Orthorhombic Tl2YBiS4 from first principles

This crystal was built from K2YBiS4 (P2/m) by replacing K by Tl, then rearranging the Tl and Bi atoms into a pattern of space group C2/m.

How was it computed?
Structure relaxed by PBEsol in the program VASP. Also run on that structure: the hybrid HSE06 (VASP). Relaxed separately: the machine-learned potential PET-OMAD-S.

Computing times, on virtual CPUs of a shared Intel Xeon server
Method | k-points | One run
PBEsol (VASP) | 4×4×4 | 3.1 min on 6 CPUs
r2SCAN (VASP) | 4×4×4 | 5 min on 6 CPUs
HSE06 (VASP) | 4×4×4 | 43 min on 16 CPUs
PET-OMAD-S | n/a | under 1 s on 1 CPU
One run is the wall time to compute the 16-atom cell from scratch, at fixed geometry with those k-points, plus any analysis of its bands, orbitals and charges, which differs between methods. HSE06 (VASP) takes its exact exchange from every second k-point along each axis.

A machine-learned potential finds that this structure, once disturbed, distorts and gains at least 31 meV per atom. The formation energy's elemental references include the S8 molecule. HSE06 tends to make a metal's bands too wide and its moments too large, so a GGA is often nearer to measurement. The density of states is a broadened average over interpolated bands, and can be 20% or more from the value at the Fermi level itself.

Where are the atoms?
The crystal is orthorhombic (Imma). Its primitive cell in POSCAR format:
Tl2YBiS4
1.0
0 -8.0209 0
7.2434 -4.0105 0.0252
-2.3569 4.0105 6.8502
S Tl Bi Y
8 4 2 2
Direct
0.25 0.2232 0.7232
0.75 0.2128 0.7127
0.75 0.7768 0.2768
0.25 0.7872 0.2873
0.7648 0.2352 0.2648
0.2648 0.2352 0.2648
0.7352 0.7648 0.7352
0.2352 0.7648 0.7352
0 0 0
0.5 0.5 0
0 0.5 0
0.5 0.5 0.5
0.5 0 0
0 0.5 0.5
0 0 0.5
0.5 0 0.5

What does the calculation predict?
Method | Formation energy (eV/atom) | Volume per atom (Å³) | Bulk modulus (GPa) | Density of states within 0.4 eV of E_F (states/eV per atom)
PBEsol | −0.851 | 24.90 | n/a | 0.27
HSE06 | n/a | n/a | n/a | 0.20
PET-OMAD-S | −0.867 | 24.80 | 55 | n/a

It has no band gap in PBEsol, and the states at the Fermi level are mainly S p, Bi p and Tl s. It has none in HSE06 either.

What is known of its stability?
At 0 K, PET-OMAD-S finds it unstable, with imaginary vibration at the zone centre (down to 111i cm⁻¹). In PBEsol another ordering, of space group P2/m, lies 116 meV/atom lower.